Hg3Cd5S7Se (P3m1)

Hg3Cd5S7Se was built from Hg3Zn5S7Se (P3m1; itself made from ZnS by substitution) by replacing Zn by Cd.

Method
Structure relaxed by r2SCAN in the program VASP. Also run on that structure: the hybrid PBE0@PBE (GPAW). Relaxed separately: PBEsol (VASP).

Computing times, on virtual CPUs of a shared Intel Xeon server
Method | k-points | One run
r2SCAN (VASP) | 7×7×1 | not given
r2SCAN (GPAW) | 7×7×1 | 13 min on 8 CPUs
PBEsol (VASP) | 7×7×1 | not given
MS2 (GPAW) | 7×7×1 | 12 min on 8 CPUs
PBE0@PBE (GPAW) | 4×4×1 | 3.8 min on 6 CPUs
One run is the wall time to compute the 16-atom cell from scratch, at fixed geometry with those k-points, plus any analysis of its bands, orbitals and charges, which differs between methods.

Spin-orbit coupling is left out of the properties listed below, though the crystal holds Hg. The formation energy's elemental references include the S8 molecule.

Properties
Property | r2SCAN | PBE0@PBE | PBEsol
Band gap (eV) | 0.45 | 1.60 | 0.06
Formation energy (eV/atom) | −0.563 | n/a | −0.443
Volume per atom (Å³) | 26.14 | n/a | 25.49
Harmonic-mean electron mass (m_e) | 0.077 | n/a | n/a
Harmonic-mean hole mass (m_e) | 0.24 | n/a | n/a

In r2SCAN the gap is direct; the valence edge is mainly Se p and S p; the conduction edge is mainly Hg s and S s.

Stability
At 0 K, PBEsol finds no imaginary vibration at the zone centre.

Structure
The crystal is trigonal (P3m1). Its primitive cell in fractional coordinates:
a, b, c = 4.201, 4.201, 27.366 Å; α, β, γ = 90°, 90°, 120°
S 0 0 0.47
S 0.6667 0.3333 0.2219
S 0.3333 0.6667 0.3471
S 0.3333 0.6667 0.0967
S 0.6667 0.3333 0.716
S 0.3333 0.6667 0.8388
S 0.3333 0.6667 0.5929
Cd 0 0 0.3766
Cd 0.3333 0.6667 0.0037
Cd 0.6667 0.3333 0.6228
Cd 0.3333 0.6667 0.7455
Cd 0.3333 0.6667 0.4996
Se 0 0 0.9677
Hg 0.6667 0.3333 0.1279
Hg 0.3333 0.6667 0.253
Hg 0 0 0.87